Crystal record: CoPdPtNi2 (Pc)

This crystal was modelled from CoPt2Ni2 (R3m; itself made from Ni by substitution) by making a 2 + 2 superlattice of Pt and Pd (11-20) planes.

PBEsol: plane-wave DFT (VASP), gave the structure
PET-OMat-S: machine-learned potential, relaxed for itself

Computing times, on virtual CPUs of a shared server
Method | k-points | One run
PBEsol (VASP) | 7×6×3 | 4.3 min on 16 CPUs
PET-OMat-S | n/a | under 1 s on 1 CPU
One run is the wall time to compute the 20-atom cell from scratch, at fixed geometry with those k-points, plus any analysis of its bands, orbitals and charges, which differs between methods.

The density of states is a broadened average over interpolated bands, and can be 20% or more from the value at the Fermi level itself. The spins were started parallel, and another order may lie lower. The k-mesh alone can make changes of about 3% in the density of states, so its trend here is hardly resolved.

Property | PBEsol | PET-OMat-S
Formation energy (eV/atom) | 0.031 | 0.019
Spin moment per atom (μB) | 0.73 | n/a
Volume per atom (Å³) | 12.42 | 12.93
Bulk modulus (GPa) | n/a | 196
Density of states within 0.4 eV of E_F (states/eV per atom) | 1.31 | n/a

It has no band gap in PBEsol, and the states at the Fermi level are mainly Ni d and Co d.

At 0 K, PET-OMat-S finds no imaginary vibration in a supercell of 80 atoms. In PBEsol it is unstable against its elements.

The crystal is monoclinic, Pc (No. 7), with a = 10.512 Å, b = 5.248 Å, c = 4.550 Å, β = 98.4°. Its sites are Co 2a (0.9908, 0.375, 0.495), 2a (0.9909, 0.125, 0.999); Ni 2a (0.8102, 0.374, 0.106), 2a (0.8101, 0.124, 0.600), 2a (0.3998, 0.373, 0.300), 2a (0.3996, 0.124, 0.800); Pd 2a (0.6043, 0.624, 0.202), 2a (0.1956, 0.624, 0.399); Pt 2a (0.6034, 0.125, 0.201), 2a (0.1953, 0.125, 0.399).